Relaxed structures: Zr2TiRuN4

Films of Zr2TiRuN4 were cut with (010) or (100) faces. Each has the bulk's composition, and bare surfaces. Indices refer to the conventional cell of the ordered crystal (P21/m). On the hexagonal axes of the simpler crystal in which Ti and Ru aren't told apart, (010) is of the type {11-20}. The in-plane lattice was held at the bulk's, and all atoms relaxed.

The (010) surface of Zr2TiRuN4 (P21/m), 8.0 Å film, relaxed in r2SCAN:
40
Lattice="10.4283 -0.0213 0 -0.5495 5.1438 0 0 0 19.4015" pbc="T T F"
N 7.907 0.339 6.429
N 2.217 2.354 6.43
Zr 3.79 4.001 6.361
Zr 8.846 2.159 6.521
N 4.642 0.848 6.615
N -0.337 4.074 6.629
Ru 6.581 3.738 6.702
Ti 1.302 0.629 6.825
Zr 6.302 0.852 7.916
Ti 8.626 4.643 7.95
Zr 1.032 3.182 8.026
N 4.852 3.501 8.04
N 10.274 1.306 8.054
Ru 3.517 1.764 8.077
N 7.577 2.717 8.119
N 2.014 5.055 8.147
N 7.805 0.072 9.701
Ti 1.19 0.612 9.701
N 4.944 1.248 9.701
Zr 8.896 1.981 9.701
N 2.24 2.467 9.701
Ru 6.165 3.197 9.701
N 9.983 3.967 9.701
Zr 3.523 4.258 9.701
N 10.274 1.306 11.347
Ru 3.517 1.764 11.325
N 7.577 2.717 11.283
N 2.014 5.055 11.254
Zr 1.032 3.182 11.376
N 4.852 3.501 11.362
Zr 6.302 0.852 11.486
Ti 8.626 4.643 11.452
Ti 1.302 0.629 12.576
Ru 6.581 3.738 12.699
N 4.642 0.848 12.786
N -0.337 4.074 12.772
Zr 8.846 2.159 12.881
N 7.907 0.339 12.972
N 2.217 2.354 12.972
Zr 3.79 4.001 13.04

The (010) surface of Zr2TiRuN4 (P21/m), 8.0 Å film, relaxed in PBEsol:
40
Lattice="10.3362 0.0001 0 -0.5342 5.0936 0 0 0 19.4015" pbc="T T F"
N 7.827 0.323 6.449
N 2.21 2.341 6.446
Zr 3.702 3.992 6.416
N 4.612 0.887 6.62
Zr 8.791 2.141 6.554
N -0.337 4.015 6.633
Ru 6.513 3.704 6.71
Ti 1.286 0.621 6.832
Zr 6.253 0.864 7.951
N 4.843 3.468 8.04
Ti 8.573 4.613 7.987
N 10.191 1.297 8.078
Ru 3.502 1.769 8.08
N 7.502 2.712 8.12
Zr 1.019 3.147 8.053
N 2.041 5.012 8.135
N 7.716 0.066 9.701
Ti 1.19 0.609 9.701
N 4.892 1.302 9.701
Zr 8.824 1.984 9.701
N 2.25 2.442 9.701
Ru 6.123 3.184 9.701
N 9.894 3.95 9.701
Zr 3.495 4.233 9.701
N 10.191 1.297 11.324
Ru 3.502 1.769 11.321
N 7.502 2.712 11.281
Zr 1.019 3.147 11.348
N 2.041 5.012 11.267
N 4.843 3.468 11.362
Ti 8.573 4.613 11.414
Zr 6.253 0.864 11.45
Ti 1.286 0.621 12.57
Ru 6.513 3.704 12.692
N 4.612 0.887 12.781
Zr 8.791 2.141 12.847
N -0.337 4.015 12.768
N 7.827 0.323 12.952
N 2.21 2.341 12.956
Zr 3.702 3.992 12.986

The (100) surface of Zr2TiRuN4 (P21/m), 10.2 Å film, relaxed in r2SCAN:
32
Lattice="3.2209 0 0 0 10.4283 0 0 0 22.968" pbc="T T F"
N 0.805 7.423 6.51
Zr 0.805 0.418 6.75
Ru 2.416 6.489 7.238
N 0.805 4.87 7.73
N 2.416 9.767 7.656
Zr 2.416 3.555 7.958
Ti 0.805 8.284 8.219
N 0.805 1.772 8.257
N 2.416 7.06 9.184
Ti 2.416 0.613 9.326
N 2.416 4.033 9.983
Zr 0.805 5.56 10.135
N 0.805 9.73 10.147
Ru 0.805 2.698 10.38
Zr 2.416 8.344 10.896
N 2.416 1.643 11.174
N 0.805 7.168 11.794
Zr 0.805 0.468 12.072
Ru 2.416 6.113 12.588
Zr 2.416 3.252 12.833
N 2.416 9.51 12.821
N 0.805 4.779 12.985
Ti 0.805 8.198 13.642
N 0.805 1.751 13.784
Ti 2.416 0.527 14.749
N 2.416 7.039 14.711
Zr 0.805 5.256 15.01
N 2.416 3.941 15.238
N 0.805 9.472 15.312
Ru 0.805 2.322 15.73
Zr 2.416 8.393 16.218
N 2.416 1.389 16.458

The (100) surface of Zr2TiRuN4 (P21/m), 10.2 Å film, relaxed in PBEsol:
32
Lattice="3.2008 0 0 0 10.3362 0 0 0 22.968" pbc="T T F"
N 0.8 7.266 6.577
Zr 0.8 0.396 6.79
Ru 2.401 6.41 7.309
N 2.401 9.652 7.654
N 0.8 4.831 7.754
Zr 2.401 3.483 7.998
N 0.8 1.761 8.288
Ti 0.8 8.255 8.296
N 2.401 6.997 9.218
Ti 2.401 0.592 9.336
N 2.401 3.988 10.018
Zr 0.8 5.525 10.122
N 0.8 9.638 10.134
Ru 0.8 2.685 10.365
Zr 2.401 8.272 10.922
N 2.401 1.65 11.16
N 0.8 7.084 11.808
Zr 0.8 0.461 12.046
Ru 2.401 6.048 12.603
Zr 2.401 3.208 12.846
N 2.401 9.431 12.834
N 0.8 4.745 12.95
Ti 0.8 8.142 13.632
N 0.8 1.736 13.75
Ti 2.401 0.479 14.672
N 2.401 6.973 14.68
Zr 0.8 5.25 14.97
N 2.401 3.903 15.214
N 0.8 9.418 15.314
Ru 0.8 2.323 15.659
Zr 2.401 8.338 16.178
N 2.401 1.467 16.391
